Relaxed structures: Ga2PSb

The amount of Sn in Ga2PSb was varied, by putting it in place of one Sb atom in cells of 32 and 16 atoms. In each cell the atoms and the lattice relaxed.

Sn substituting for Sb in Ga2PSb (P-4m2), 12.5% Sn, relaxed in PBE (VASP):
{"group": "I-42m", "cell": {"a": 11.671, "c": 11.811}, "sites": [["Ga", "8i", 0.1221, 0.1221, 0.6394], ["Ga", "8i", 0.1256, 0.1256, 0.1382], ["Ga", "16j", 0.1244, 0.3744, 0.362], ["P", "16j", 0.0003, 0.2506, 0.751], ["Sb", "2a", 0, 0, 0], ["Sb", "4c", 0, 0.5, 0], ["Sb", "8i", 0.2485, 0.2485, 0.5004], ["Sn", "2b", 0, 0, 0.5]]}

Sn substituting for Sb in Ga2PSb (P-4m2), 25% Sn, relaxed in PBE (VASP):
{"group": "I-4m2", "cell": {"a": 8.155, "c": 12.09}, "sites": [["Ga", "8i", 0, 0.2442, 0.8592], ["Ga", "8i", 0, 0.251, 0.3622], ["P", "8h", 0.2498, 0.2502, 0.25], ["Sb", "2b", 0, 0, 0.5], ["Sb", "4f", 0, 0.5, 0.5017], ["Sn", "2a", 0, 0, 0]]}
